Relaxed structures: InP

A uniaxial stress strained InP along [110]. Positive strain is tensile. The atoms and the rest of the lattice relaxed, so that the only stress is the imposed one.

InP (F-43m), relaxed in OFR2 (VASP):
{"group": "F-43m", "cell": {"a": 5.883}, "sites": [["In", "4a", 0, 0, 0], ["P", "4d", 0.25, 0.25, 0.75]]}

InP (F-43m), relaxed in r2SCAN+D3(BJ)-ATM (our DFT code):
{"group": "F-43m", "cell": {"a": 5.885}, "sites": [["In", "4a", 0, 0, 0], ["P", "4d", 0.25, 0.25, 0.75]]}

InP (F-43m), +0.8% uniaxial strain along [110], relaxed in r2SCAN (our DFT code):
{"group": "Imm2", "cell": {"a": 4.177, "b": 4.21, "c": 5.881}, "sites": [["In", "2a", 0, 0, 0.9993], ["P", "2b", 0, 0.5, 0.7507]]}

InP (F-43m), +0.8% uniaxial strain along [110], relaxed in PBEsol (our DFT code):
{"group": "Imm2", "cell": {"a": 4.156, "b": 4.19, "c": 5.852}, "sites": [["In", "2a", 0, 0, 0.9993], ["P", "2b", 0, 0.5, 0.7507]]}

InP (F-43m), +0.8% uniaxial strain along [110], relaxed in OFR2 (VASP):
{"group": "Imm2", "cell": {"a": 4.16, "b": 4.193, "c": 5.857}, "sites": [["In", "2a", 0, 0, 0.9993], ["P", "2b", 0, 0.5, 0.7507]]}

InP (F-43m), +0.8% uniaxial strain along [110], relaxed in r2SCAN+D3(BJ)-ATM (our DFT code):
{"group": "Imm2", "cell": {"a": 4.161, "b": 4.195, "c": 5.859}, "sites": [["In", "2a", 0, 0, 0.9993], ["P", "2b", 0, 0.5, 0.7507]]}

InP (F-43m), +1.6% uniaxial strain along [110], relaxed in r2SCAN (our DFT code):
{"group": "Imm2", "cell": {"a": 4.177, "b": 4.244, "c": 5.855}, "sites": [["In", "2a", 0, 0, 0.9987], ["P", "2b", 0, 0.5, 0.7513]]}

InP (F-43m), +1.6% uniaxial strain along [110], relaxed in PBEsol (our DFT code):
{"group": "Imm2", "cell": {"a": 4.156, "b": 4.223, "c": 5.826}, "sites": [["In", "2a", 0, 0, 0.9986], ["P", "2b", 0, 0.5, 0.7514]]}

InP (F-43m), +2.4% uniaxial strain along [110], relaxed in r2SCAN (our DFT code):
{"group": "Imm2", "cell": {"a": 4.177, "b": 4.277, "c": 5.828}, "sites": [["In", "2a", 0, 0, 0.9981], ["P", "2b", 0, 0.5, 0.7519]]}

InP (F-43m), +2.4% uniaxial strain along [110], relaxed in OFR2 (VASP):
{"group": "Imm2", "cell": {"a": 4.16, "b": 4.26, "c": 5.801}, "sites": [["In", "2a", 0, 0, 0.998], ["P", "2b", 0, 0.5, 0.752]]}

InP (F-43m), +2.4% uniaxial strain along [110], relaxed in r2SCAN+D3(BJ)-ATM (our DFT code):
{"group": "Imm2", "cell": {"a": 4.162, "b": 4.261, "c": 5.805}, "sites": [["In", "2a", 0, 0, 0.998], ["P", "2b", 0, 0.5, 0.752]]}

InP (F-43m), +2.4% uniaxial strain along [110], other dimensions held, relaxed in r2SCAN (our DFT code):
{"group": "Imm2", "cell": {"a": 4.177, "b": 4.277, "c": 5.907}, "sites": [["In", "2a", 0, 0, 0.9982], ["P", "2b", 0, 0.5, 0.7518]]}

InP (F-43m), +2.4% uniaxial strain along [110], other dimensions held, relaxed in OFR2 (VASP):
{"group": "Imm2", "cell": {"a": 4.16, "b": 4.26, "c": 5.883}, "sites": [["In", "2a", 0, 0, 0.9981], ["P", "2b", 0, 0.5, 0.7519]]}

InP (F-43m), +2.4% uniaxial strain along [110], other dimensions held, relaxed in r2SCAN+D3(BJ)-ATM (our DFT code):
{"group": "Imm2", "cell": {"a": 4.162, "b": 4.261, "c": 5.885}, "sites": [["In", "2a", 0, 0, 0.0019], ["P", "2b", 0, 0.5, 0.2481]]}
